Relaxed structures: Rb2CuAuCl2Br4

In Rb2CuAuCl2Br4, one Br atom in 12 was replaced by S, Se or Te. All runs used one cell of 30 atoms, in which the atoms and the lattice relaxed.

Rb2CuAuCl2Br4 (I4/mmm), relaxed in PBEsol:
{"group": "I4/mmm", "cell": {"a": 7.395, "c": 10.593}, "sites": [["Au", "2b", 0, 0, 0.5], ["Br", "8h", 0.2372, 0.2372, 0.5], ["Cl", "4e", 0, 0, 0.203], ["Cu", "2a", 0, 0, 0], ["Rb", "4d", 0, 0.5, 0.25]]}

S substituting for Br in Rb2CuAuCl2Br4 (I4/mmm), 1 in 12, spin-polarized, relaxed in PBEsol:
{"group": "Fmm2", "cell": {"a": 10.425, "b": 31.747, "c": 10.415}, "sites": [["Au", "4a", 0, 0, 0.4973], ["Au", "8c", 0, 0.1661, 0.0076], ["Br", "4a", 0, 0, 0.2568], ["Br", "8c", 0, 0.1606, 0.2451], ["Br", "8c", 0, 0.1714, 0.7699], ["Br", "8d", 0.2386, 0, 0.5047], ["Br", "16e", 0.238, 0.1663, 0.0073], ["Cl", "8c", 0, 0.0675, 0.9694], ["Cl", "8c", 0, 0.099, 0.5165], ["Cl", "8c", 0, 0.2345, 0.5008], ["Cu", "4a", 0, 0, 0.9371], ["Cu", "8c", 0, 0.1667, 0.508], ["Rb", "8b", 0.25, 0.25, 0.2591], ["Rb", "16e", 0.2424, 0.0816, 0.7498], ["S", "4a", 0, 0, 0.7185]]}

S substituting for Br in Rb2CuAuCl2Br4 (I4/mmm), 1 in 12, spin-polarized, relaxed in HSE06:
{"group": "Fmm2", "cell": {"a": 10.853, "b": 33.19, "c": 10.843}, "sites": [["Au", "4a", 0, 0, 0.4834], ["Au", "8c", 0, 0.1659, 0.012], ["Br", "4a", 0, 0, 0.2538], ["Br", "8c", 0, 0.1561, 0.2366], ["Br", "8c", 0, 0.1746, 0.7864], ["Br", "8d", 0.2256, 0, 0.5004], ["Br", "16e", 0.2267, 0.1663, 0.0123], ["Cl", "8c", 0, 0.0647, 0.9494], ["Cl", "8c", 0, 0.1027, 0.5256], ["Cl", "8c", 0, 0.2315, 0.4979], ["Cu", "4a", 0, 0, 0.9336], ["Cu", "8c", 0, 0.1671, 0.511], ["Rb", "8b", 0.25, 0.25, 0.2863], ["Rb", "16e", 0.2326, 0.0846, 0.7437], ["S", "4a", 0, 0, 0.694]]}

Se substituting for Br in Rb2CuAuCl2Br4 (I4/mmm), 1 in 12, spin-polarized, relaxed in r2SCAN:
{"group": "Fmm2", "cell": {"a": 10.624, "b": 32.163, "c": 10.555}, "sites": [["Au", "4a", 0, 0, 0.4997], ["Au", "8c", 0, 0.1666, 0.0025], ["Br", "4a", 0, 0, 0.257], ["Br", "8c", 0, 0.1647, 0.2389], ["Br", "8c", 0, 0.1687, 0.7661], ["Br", "8d", 0.2343, 0, 0.507], ["Br", "16e", 0.2345, 0.1665, 0.0027], ["Cl", "8c", 0, 0.0674, 0.9809], ["Cl", "8c", 0, 0.0997, 0.5056], ["Cl", "8c", 0, 0.2341, 0.5001], ["Cu", "4a", 0, 0, 0.9721], ["Cu", "8c", 0, 0.1668, 0.5031], ["Rb", "8b", 0.25, 0.25, 0.2536], ["Rb", "16e", 0.2488, 0.0828, 0.2534], ["Se", "4a", 0, 0, 0.7313]]}

Se substituting for Br in Rb2CuAuCl2Br4 (I4/mmm), 1 in 12, spin-polarized, relaxed in PBEsol:
{"group": "Fmm2", "cell": {"a": 10.481, "b": 31.792, "c": 10.406}, "sites": [["Au", "4a", 0, 0, 0.4938], ["Au", "8c", 0, 0.1665, 0.0047], ["Br", "4a", 0, 0, 0.2493], ["Br", "8c", 0, 0.163, 0.2431], ["Br", "8c", 0, 0.17, 0.7662], ["Br", "8d", 0.2363, 0, 0.5049], ["Br", "16e", 0.2366, 0.1665, 0.0047], ["Cl", "8c", 0, 0.0678, 0.9747], ["Cl", "8c", 0, 0.0992, 0.5103], ["Cl", "8c", 0, 0.2345, 0.5], ["Cu", "4a", 0, 0, 0.9717], ["Cu", "8c", 0, 0.1668, 0.505], ["Rb", "8b", 0.25, 0.25, 0.2559], ["Rb", "16e", 0.2479, 0.0829, 0.7521], ["Se", "4a", 0, 0, 0.7282]]}

Se substituting for Br in Rb2CuAuCl2Br4 (I4/mmm), 1 in 12, spin-polarized, relaxed in HSE06:
{"group": "Fmm2", "cell": {"a": 10.813, "b": 33.031, "c": 10.874}, "sites": [["Au", "4a", 0, 0, 0.5044], ["Au", "8c", 0, 0.167, 0.0002], ["Br", "4a", 0, 0, 0.7355], ["Br", "8c", 0, 0.1649, 0.7742], ["Br", "8c", 0, 0.1692, 0.2266], ["Br", "8d", 0.226, 0, 0.4849], ["Br", "16e", 0.2275, 0.1671, 0.9991], ["Cl", "8c", 0, 0.0651, 0.0232], ["Cl", "8c", 0, 0.1025, 0.5025], ["Cl", "8c", 0, 0.2323, 0.5037], ["Cu", "4a", 0, 0, 0.0266], ["Cu", "8c", 0, 0.1674, 0.5019], ["Rb", "8b", 0.25, 0.25, 0.2403], ["Rb", "16e", 0.2484, 0.0852, 0.7346], ["Se", "4a", 0, 0, 0.2833]]}

Te substituting for Br in Rb2CuAuCl2Br4 (I4/mmm), 1 in 12, spin-polarized, relaxed in r2SCAN:
{"group": "Fmm2", "cell": {"a": 10.844, "b": 32.066, "c": 10.592}, "sites": [["Au", "4a", 0, 0, 0.5125], ["Au", "8c", 0, 0.1669, 0.9952], ["Br", "4a", 0, 0, 0.2563], ["Br", "8c", 0, 0.1655, 0.7589], ["Br", "8c", 0, 0.1683, 0.2321], ["Br", "8d", 0.2274, 0, 0.5104], ["Br", "16e", 0.2298, 0.1668, 0.9959], ["Cl", "8c", 0, 0.0677, 0.9916], ["Cl", "8c", 0, 0.0997, 0.4927], ["Cl", "8c", 0, 0.2339, 0.4983], ["Cu", "4a", 0, 0, 0.0164], ["Cu", "8c", 0, 0.1668, 0.4978], ["Rb", "8b", 0.25, 0.25, 0.2454], ["Rb", "16e", 0.2291, 0.0831, 0.2556], ["Te", "4a", 0, 0, 0.7641]]}

Te substituting for Br in Rb2CuAuCl2Br4 (I4/mmm), 1 in 12, spin-polarized, relaxed in PBEsol:
{"group": "Fmm2", "cell": {"a": 10.624, "b": 31.721, "c": 10.471}, "sites": [["Au", "4a", 0, 0, 0.4892], ["Au", "8c", 0, 0.1668, 0.0047], ["Br", "4a", 0, 0, 0.7425], ["Br", "8c", 0, 0.1654, 0.2424], ["Br", "8c", 0, 0.1682, 0.7667], ["Br", "8d", 0.2314, 0, 0.4889], ["Br", "16e", 0.2336, 0.1669, 0.0038], ["Cl", "8c", 0, 0.0679, 0.0102], ["Cl", "8c", 0, 0.0993, 0.5081], ["Cl", "8c", 0, 0.2343, 0.5023], ["Cu", "4a", 0, 0, 0.982], ["Cu", "8c", 0, 0.1668, 0.5035], ["Rb", "8b", 0.25, 0.25, 0.2541], ["Rb", "16e", 0.2317, 0.0834, 0.7431], ["Te", "4a", 0, 0, 0.2371]]}

Te substituting for Br in Rb2CuAuCl2Br4 (I4/mmm), 1 in 12, spin-polarized, relaxed in HSE06:
{"group": "Fmm2", "cell": {"a": 11.082, "b": 32.736, "c": 10.8}, "sites": [["Au", "4a", 0, 0, 0.481], ["Au", "8c", 0, 0.1669, 0.0089], ["Br", "4a", 0, 0, 0.7331], ["Br", "8c", 0, 0.1647, 0.2366], ["Br", "8c", 0, 0.1688, 0.7807], ["Br", "8d", 0.2204, 0, 0.4788], ["Br", "16e", 0.2222, 0.167, 0.008], ["Cl", "8c", 0, 0.0655, 0.0097], ["Cl", "8c", 0, 0.1015, 0.516], ["Cl", "8c", 0, 0.2321, 0.5043], ["Cu", "4a", 0, 0, 0.978], ["Cu", "8c", 0, 0.1668, 0.5075], ["Rb", "8b", 0.25, 0.25, 0.2594], ["Rb", "16e", 0.2221, 0.0821, 0.7345], ["Te", "4a", 0, 0, 0.2336]]}
